Relaxed structures: Hf3FeRh2

In Hf3FeRh2, every Hf atom was replaced by Mn, Zr or Ta. Each began in the structure of Hf3FeRh2, and the atoms and the lattice relaxed within its symmetry.

Hf3FeRh2 (P4/mmm), spin-polarized, relaxed in OFR2 (VASP):
{"group": "P4/mmm", "cell": {"a": 3.216, "c": 9.482}, "sites": [["Fe", "1d", 0.5, 0.5, 0.5], ["Hf", "1a", 0, 0, 0], ["Hf", "2g", 0, 0, 0.3409], ["Rh", "2h", 0.5, 0.5, 0.1659]]}

Mn3FeRh2 (P4/mmm), spin-polarized, relaxed in PBEsol (our DFT code):
{"group": "P4/mmm", "cell": {"a": 2.906, "c": 8.831}, "sites": [["Fe", "1d", 0.5, 0.5, 0.5], ["Mn", "1a", 0, 0, 0], ["Mn", "2g", 0, 0, 0.3492], ["Rh", "2h", 0.5, 0.5, 0.1749]]}

Mn3FeRh2 (P4/mmm), spin-polarized, relaxed in OFR2 (VASP):
{"group": "P4/mmm", "cell": {"a": 2.927, "c": 8.865}, "sites": [["Fe", "1d", 0.5, 0.5, 0.5], ["Mn", "1a", 0, 0, 0], ["Mn", "2g", 0, 0, 0.3482], ["Rh", "2h", 0.5, 0.5, 0.1741]]}

Ta3FeRh2 (P4/mmm), relaxed in PBEsol (our DFT code):
{"group": "P4/mmm", "cell": {"a": 2.862, "c": 10.87}, "sites": [["Fe", "1d", 0.5, 0.5, 0.5], ["Rh", "2h", 0.5, 0.5, 0.1745], ["Ta", "1a", 0, 0, 0], ["Ta", "2g", 0, 0, 0.3485]]}

Ta3FeRh2 (P4/mmm), relaxed in OFR2 (VASP):
{"group": "P4/mmm", "cell": {"a": 2.867, "c": 10.885}, "sites": [["Fe", "1d", 0.5, 0.5, 0.5], ["Rh", "2h", 0.5, 0.5, 0.1748], ["Ta", "1a", 0, 0, 0], ["Ta", "2g", 0, 0, 0.3486]]}

Ta3FeRh2 (P4/mmm), relaxed in HSE06 (our DFT code):
{"group": "P4/mmm", "cell": {"a": 2.891, "c": 10.781}, "sites": [["Fe", "1d", 0.5, 0.5, 0.5], ["Rh", "2h", 0.5, 0.5, 0.1766], ["Ta", "1a", 0, 0, 0], ["Ta", "2g", 0, 0, 0.3483]]}

Ta3FeRh2 (P4/mmm), held on the lattice of Hf3FeRh2, spin-polarized, relaxed in r2SCAN (our DFT code):
{"group": "P4/mmm", "cell": {"a": 3.224, "c": 9.683}, "sites": [["Fe", "1d", 0.5, 0.5, 0.5], ["Rh", "2h", 0.5, 0.5, 0.1891], ["Ta", "1a", 0, 0, 0], ["Ta", "2g", 0, 0, 0.3431]]}

Ta3FeRh2 (P4/mmm), held on the lattice of Hf3FeRh2, spin-polarized, relaxed in PBEsol (our DFT code):
{"group": "P4/mmm", "cell": {"a": 3.115, "c": 10.017}, "sites": [["Fe", "1d", 0.5, 0.5, 0.5], ["Rh", "2h", 0.5, 0.5, 0.1906], ["Ta", "1a", 0, 0, 0], ["Ta", "2g", 0, 0, 0.3484]]}

Ta3FeRh2 (P4/mmm), held on the lattice of Hf3FeRh2, spin-polarized, relaxed in OFR2 (VASP):
{"group": "P4/mmm", "cell": {"a": 3.217, "c": 9.482}, "sites": [["Fe", "1d", 0.5, 0.5, 0.5], ["Rh", "2h", 0.5, 0.5, 0.183], ["Ta", "1a", 0, 0, 0], ["Ta", "2g", 0, 0, 0.3429]]}
